Relaxed structures: Hf2PtS4Se2

In Hf2PtS4Se2, every Hf atom was replaced by Ti or Zr. Each began in the structure of Hf2PtS4Se2, and the atoms and the lattice relaxed within its symmetry.

Hf2PtS4Se2 (P3m1), relaxed in vdW-DF3-opt1 (Quantum ESPRESSO):
{"group": "P3m1", "cell": {"a": 3.629, "c": 17.036}, "sites": [["Hf", "1a", 0, 0, 0.32], ["Hf", "1a", 0, 0, 0.6727], ["Pt", "1a", 0, 0, 0.0051], ["S", "1b", "1/3", "2/3", 0.076], ["S", "1b", "1/3", "2/3", 0.7576], ["S", "1c", "2/3", "1/3", 0.2373], ["S", "1c", "2/3", "1/3", 0.5886], ["Se", "1b", "1/3", "2/3", 0.4162], ["Se", "1c", "2/3", "1/3", 0.9265]]}

Ti2PtS4Se2 (P3m1), relaxed in rVV10 (our DFT code):
{"group": "P3m1", "cell": {"a": 3.557, "c": 17.031}, "sites": [["Pt", "1a", 0, 0, 0.0052], ["S", "1b", "1/3", "2/3", 0.0813], ["S", "1b", "1/3", "2/3", 0.7511], ["S", "1c", "2/3", "1/3", 0.2446], ["S", "1c", "2/3", "1/3", 0.5891], ["Se", "1b", "1/3", "2/3", 0.4168], ["Se", "1c", "2/3", "1/3", 0.9202], ["Ti", "1a", 0, 0, 0.322], ["Ti", "1a", 0, 0, 0.6697]]}

Ti2PtS4Se2 (P3m1), relaxed in vdW-DF3-opt1 (Quantum ESPRESSO):
{"group": "P3m1", "cell": {"a": 3.492, "c": 16.656}, "sites": [["Pt", "1a", 0, 0, 0.0056], ["S", "1b", "1/3", "2/3", 0.0824], ["S", "1b", "1/3", "2/3", 0.7526], ["S", "1c", "2/3", "1/3", 0.2426], ["S", "1c", "2/3", "1/3", 0.5872], ["Se", "1b", "1/3", "2/3", 0.4179], ["Se", "1c", "2/3", "1/3", 0.9196], ["Ti", "1a", 0, 0, 0.3223], ["Ti", "1a", 0, 0, 0.6696]]}

Ti2PtS4Se2 (P3m1), relaxed in HSE06+D3(BJ) (our DFT code):
{"group": "P3m1", "cell": {"a": 3.461, "c": 16.38}, "sites": [["Pt", "1a", 0, 0, 0.0055], ["S", "1b", "1/3", "2/3", 0.0825], ["S", "1b", "1/3", "2/3", 0.753], ["S", "1c", "2/3", "1/3", 0.2422], ["S", "1c", "2/3", "1/3", 0.5865], ["Se", "1b", "1/3", "2/3", 0.4183], ["Se", "1c", "2/3", "1/3", 0.9198], ["Ti", "1a", 0, 0, 0.3227], ["Ti", "1a", 0, 0, 0.6695]]}

Zr2PtS4Se2 (P3m1), relaxed in rVV10 (our DFT code):
{"group": "P3m1", "cell": {"a": 3.718, "c": 17.172}, "sites": [["Pt", "1a", 0, 0, 0.0045], ["S", "1b", "1/3", "2/3", 0.0754], ["S", "1b", "1/3", "2/3", 0.7584], ["S", "1c", "2/3", "1/3", 0.2369], ["S", "1c", "2/3", "1/3", 0.5889], ["Se", "1b", "1/3", "2/3", 0.417], ["Se", "1c", "2/3", "1/3", 0.9261], ["Zr", "1a", 0, 0, 0.3196], ["Zr", "1a", 0, 0, 0.6731]]}

Zr2PtS4Se2 (P3m1), relaxed in vdW-DF3-opt1 (Quantum ESPRESSO):
{"group": "P3m1", "cell": {"a": 3.654, "c": 16.906}, "sites": [["Pt", "1a", 0, 0, 0.0047], ["S", "1b", "1/3", "2/3", 0.0753], ["S", "1b", "1/3", "2/3", 0.7601], ["S", "1c", "2/3", "1/3", 0.2352], ["S", "1c", "2/3", "1/3", 0.588], ["Se", "1b", "1/3", "2/3", 0.4175], ["Se", "1c", "2/3", "1/3", 0.9264], ["Zr", "1a", 0, 0, 0.3194], ["Zr", "1a", 0, 0, 0.6736]]}

Zr2PtS4Se2 (P3m1), relaxed in HSE06+D3(BJ) (our DFT code):
{"group": "P3m1", "cell": {"a": 3.623, "c": 16.506}, "sites": [["Pt", "1a", 0, 0, 0.0043], ["S", "1b", "1/3", "2/3", 0.0756], ["S", "1b", "1/3", "2/3", 0.762], ["S", "1c", "2/3", "1/3", 0.2335], ["S", "1c", "2/3", "1/3", 0.5868], ["Se", "1b", "1/3", "2/3", 0.419], ["Se", "1c", "2/3", "1/3", 0.9256], ["Zr", "1a", 0, 0, 0.3193], ["Zr", "1a", 0, 0, 0.6739]]}

Ti2PtS4Se2 (P3m1), held on the lattice of Hf2PtS4Se2, relaxed in r2SCAN+D3(BJ) (our DFT code):
{"group": "P3m1", "cell": {"a": 3.644, "c": 17.336}, "sites": [["Pt", "1a", 0, 0, 0.0044], ["S", "1b", "1/3", "2/3", 0.0739], ["S", "1b", "1/3", "2/3", 0.7469], ["S", "1c", "2/3", "1/3", 0.2491], ["S", "1c", "2/3", "1/3", 0.5956], ["Se", "1b", "1/3", "2/3", 0.41], ["Se", "1c", "2/3", "1/3", 0.9278], ["Ti", "1a", 0, 0, 0.3214], ["Ti", "1a", 0, 0, 0.6708]]}

Ti2PtS4Se2 (P3m1), held on the lattice of Hf2PtS4Se2, relaxed in rVV10 (our DFT code):
{"group": "P3m1", "cell": {"a": 3.697, "c": 17.274}, "sites": [["Pt", "1a", 0, 0, 0.0039], ["S", "1b", "1/3", "2/3", 0.0755], ["S", "1b", "1/3", "2/3", 0.7487], ["S", "1c", "2/3", "1/3", 0.2482], ["S", "1c", "2/3", "1/3", 0.5953], ["Se", "1b", "1/3", "2/3", 0.4118], ["Se", "1c", "2/3", "1/3", 0.9246], ["Ti", "1a", 0, 0, 0.3206], ["Ti", "1a", 0, 0, 0.6714]]}

Ti2PtS4Se2 (P3m1), held on the lattice of Hf2PtS4Se2, relaxed in vdW-DF3-opt1 (Quantum ESPRESSO):
{"group": "P3m1", "cell": {"a": 3.63, "c": 17.037}, "sites": [["Pt", "1a", 0, 0, 0.004], ["S", "1b", "1/3", "2/3", 0.0753], ["S", "1b", "1/3", "2/3", 0.7497], ["S", "1c", "2/3", "1/3", 0.2471], ["S", "1c", "2/3", "1/3", 0.5946], ["Se", "1b", "1/3", "2/3", 0.412], ["Se", "1c", "2/3", "1/3", 0.9249], ["Ti", "1a", 0, 0, 0.3207], ["Ti", "1a", 0, 0, 0.6716]]}

Ti2PtS4Se2 (P3m1), held on the lattice of Hf2PtS4Se2, relaxed in HSE06+D3(BJ) (our DFT code):
{"group": "P3m1", "cell": {"a": 3.61, "c": 16.633}, "sites": [["Pt", "1a", 0, 0, 0.0044], ["S", "1b", "1/3", "2/3", 0.0761], ["S", "1b", "1/3", "2/3", 0.7504], ["S", "1c", "2/3", "1/3", 0.2456], ["S", "1c", "2/3", "1/3", 0.5933], ["Se", "1b", "1/3", "2/3", 0.4127], ["Se", "1c", "2/3", "1/3", 0.9251], ["Ti", "1a", 0, 0, 0.321], ["Ti", "1a", 0, 0, 0.6714]]}
